Relaxed structures: CsGeI3

One point defect at a time was put into CsGeI3: Ge vacancy; I vacancy; Cs vacancy. The perfect cell has 45 atoms. Its lattice was held, and the atoms relaxed.

CsGeI3 (R3m), relaxed in r2SCAN:
{"group": "R3m", "cell": {"a": 8.46, "c": 10.963}, "sites": [["Cs", "3a", 0, 0, 0.0117], ["Ge", "3a", 0, 0, 0.5449], ["I", "9b", 0.17, 0.34, 0.3352]]}

A neutral Ge vacancy in CsGeI3 (R3m), 45-atom cell, relaxed in r2SCAN:
{"group": "R3", "cell": {"a": 14.653, "c": 32.89}, "sites": [["Cs", "3a", 0, 0, 0.3329], ["Cs", "3a", 0, 0, 0.664], ["Cs", "3a", 0, 0, 0.995], ["Cs", "9b", 0.0026, 0.3354, 0.2191], ["Cs", "9b", 0.0065, 0.6682, 0.4407], ["Ge", "3a", 0, 0, 0.1503], ["Ge", "3a", 0, 0, 0.4985], ["Ge", "9b", 0.0059, 0.6522, 0.5975], ["Ge", "9b", 0.0229, 0.3505, 0.3832], ["I", "9b", 0.0025, 0.5013, 0.0023], ["I", "9b", 0.0036, 0.8332, 0.8843], ["I", "9b", 0.0036, 0.4913, 0.334], ["I", "9b", 0.0043, 0.8441, 0.5514], ["I", "9b", 0.0065, 0.5148, 0.6558], ["I", "9b", 0.0122, 0.1673, 0.1089], ["I", "9b", 0.1614, 0.0082, 0.449], ["I", "9b", 0.1621, 0.4949, 0.4364], ["I", "9b", 0.1647, 0.6691, 0.8885]]}

A neutral Ge vacancy in CsGeI3 (R3m), 45-atom cell, relaxed in PBEsol:
{"group": "R3", "cell": {"a": 14.322, "c": 31.503}, "sites": [["Cs", "3a", 0, 0, 0.3323], ["Cs", "3a", 0, 0, 0.6633], ["Cs", "3a", 0, 0, 0.9943], ["Cs", "9b", 0.0005, 0.3321, 0.5526], ["Cs", "9b", 0.0058, 0.6706, 0.4405], ["Ge", "3a", 0, 0, 0.155], ["Ge", "3a", 0, 0, 0.4955], ["Ge", "9b", 0.0071, 0.6581, 0.6014], ["Ge", "9b", 0.0154, 0.345, 0.3834], ["I", "9b", 0.0004, 0.4983, 0.9992], ["I", "9b", 0.0019, 0.1705, 0.7697], ["I", "9b", 0.0021, 0.5077, 0.6611], ["I", "9b", 0.0025, 0.8369, 0.5511], ["I", "9b", 0.0025, 0.8345, 0.8863], ["I", "9b", 0.005, 0.1678, 0.1103], ["I", "9b", 0.1639, 0.3345, 0.6645], ["I", "9b", 0.1671, 0.6678, 0.8889], ["I", "9b", 0.1679, 0.0055, 0.4422]]}

A neutral I vacancy in CsGeI3 (R3m), 45-atom cell, relaxed in r2SCAN:
44
Lattice="-4.2298 7.3263 -10.9635 -8.4596 0 10.9635 4.2298 7.3263 10.9635" pbc="T T T"
Ge -4.078 7.216 -5.144
I -4.413 5.057 -3.483
I -2.326 8.612 -3.542
I -6.202 10.853 -0.199
I -8.375 7.323 -0.087
I -2.105 3.64 -0.004
Cs -12.679 7.331 0.017
I -6.323 3.638 0.21
I -1.964 10.968 0.16
Cs -4.15 7.266 0.277
Ge -8.337 4.785 2.221
Ge -0.021 4.903 2.339
Ge -4.276 12.209 2.301
Cs -4.362 2.467 3.51
I -2.093 6.178 3.602
I -6.391 6.068 3.675
I -4.328 9.83 3.693
I -0.164 2.56 3.783
Cs -0.029 9.824 3.828
Cs -8.532 9.741 3.919
I -2.39 13.487 3.863
I -10.659 6.116 4.031
Ge -4.216 7.299 5.945
I -6.255 1.15 7.195
I -4.14 4.877 7.25
I -6.329 8.428 7.335
I -2.175 8.541 7.337
I -8.458 12.29 7.342
Cs -8.452 4.88 7.409
Cs 0.118 5.104 7.419
I 2.235 8.629 7.392
Cs -4.35 12.037 7.421
Ge -4.181 2.41 9.564
Ge -8.429 9.759 9.648
Ge 0.065 9.768 9.586
I 0.068 7.365 10.942
I -6.15 3.596 11.022
I -8.392 7.347 10.969
Cs -4.179 7.341 11.042
I -6.335 10.962 10.957
I -2.247 6.036 14.468
I -4.272 9.802 14.638
I -6.443 6.092 14.709
Ge -4.189 7.34 16.881

A neutral I vacancy in CsGeI3 (R3m), 45-atom cell, relaxed in PBEsol:
44
Lattice="-4.1344 7.1609 -10.501 -8.2687 0 10.501 4.1344 7.1609 10.501" pbc="T T T"
Ge -3.976 7.058 -5.117
I -4.268 4.87 -3.344
I -2.224 8.419 -3.34
I -8.242 7.147 0.033
I -6.117 10.688 -0.027
I -6.239 3.565 0.132
I -2.045 3.58 0.07
I 0.023 7.141 0.07
Cs -0.024 14.298 0.079
I -2.022 10.761 0.161
Cs -4.04 7.138 0.282
Ge -8.126 4.675 1.93
Ge -4.119 11.911 2.038
Ge -0.025 4.811 2.117
Cs -4.247 2.414 3.39
I -2.065 6.044 3.541
I -6.204 5.96 3.565
I -4.175 9.564 3.603
Cs -0.041 9.574 3.631
I -0.123 2.454 3.692
I -10.382 5.994 3.688
Cs -8.289 9.566 3.723
I -2.195 13.197 3.687
Ge -4.138 7.134 5.573
I -6.051 1.131 6.969
I -4.048 4.704 7.014
Cs -8.255 4.767 7.111
Cs 0.114 4.969 7.128
I -6.237 8.277 7.095
I -2.096 8.362 7.105
I 2.108 8.442 7.112
Cs -4.259 11.751 7.112
I -8.262 11.948 7.089
Ge 0.125 9.505 8.964
Ge -4.187 2.422 9.116
Ge -8.266 9.527 9.071
I -6.166 3.565 10.581
Cs -4.119 7.171 10.596
I 0.03 7.164 10.555
I -6.219 10.745 10.595
I -2.173 5.943 14
I -6.241 5.994 14.124
I -4.164 9.559 14.082
Ge -4.028 7.129 15.995

A neutral Cs vacancy in CsGeI3 (R3m), 45-atom cell, relaxed in r2SCAN:
{"group": "R3", "cell": {"a": 14.653, "c": 32.89}, "sites": [["Cs", "3a", 0, 0, 0.3322], ["Cs", "3a", 0, 0, 0.6646], ["Cs", "9b", 0.0002, 0.666, 0.773], ["Cs", "9b", 0.0049, 0.3378, 0.5542], ["Ge", "3a", 0, 0, 0.1499], ["Ge", "3a", 0, 0, 0.4856], ["Ge", "3a", 0, 0, 0.8172], ["Ge", "9b", 0.0014, 0.6669, 0.9282], ["Ge", "9b", 0.0059, 0.3374, 0.7054], ["I", "9b", 0.0002, 0.4971, 0.0024], ["I", "9b", 0.0005, 0.8233, 0.8843], ["I", "9b", 0.0019, 0.1641, 0.4448], ["I", "9b", 0.0044, 0.8362, 0.2229], ["I", "9b", 0.0045, 0.4992, 0.3303], ["I", "9b", 0.1627, 0, 0.7762], ["I", "9b", 0.1654, 0.3384, 0.9987], ["I", "9b", 0.1659, 0.0013, 0.1126], ["I", "9b", 0.1678, 0.6733, 0.2229]]}

A neutral Cs vacancy in CsGeI3 (R3m), 45-atom cell, relaxed in PBEsol:
{"group": "R3", "cell": {"a": 14.322, "c": 31.503}, "sites": [["Cs", "3a", 0, 0, 0.3309], ["Cs", "3a", 0, 0, 0.6638], ["Cs", "9b", 0.0004, 0.3302, 0.8871], ["Cs", "9b", 0.0035, 0.6673, 0.7739], ["Ge", "3a", 0, 0, 0.153], ["Ge", "3a", 0, 0, 0.4878], ["Ge", "3a", 0, 0, 0.8203], ["Ge", "9b", 0.0005, 0.668, 0.9314], ["Ge", "9b", 0.0022, 0.3354, 0.7085], ["I", "9b", 0.0003, 0.5009, 0.9992], ["I", "9b", 0.0005, 0.8303, 0.885], ["I", "9b", 0.0015, 0.1674, 0.4434], ["I", "9b", 0.0017, 0.8355, 0.2214], ["I", "9b", 0.0045, 0.5019, 0.3311], ["I", "9b", 0.1643, 0.4973, 0.778], ["I", "9b", 0.167, 0.0011, 0.7756], ["I", "9b", 0.1673, 0.1648, 0.5542], ["I", "9b", 0.1689, 0.8307, 0.9981]]}
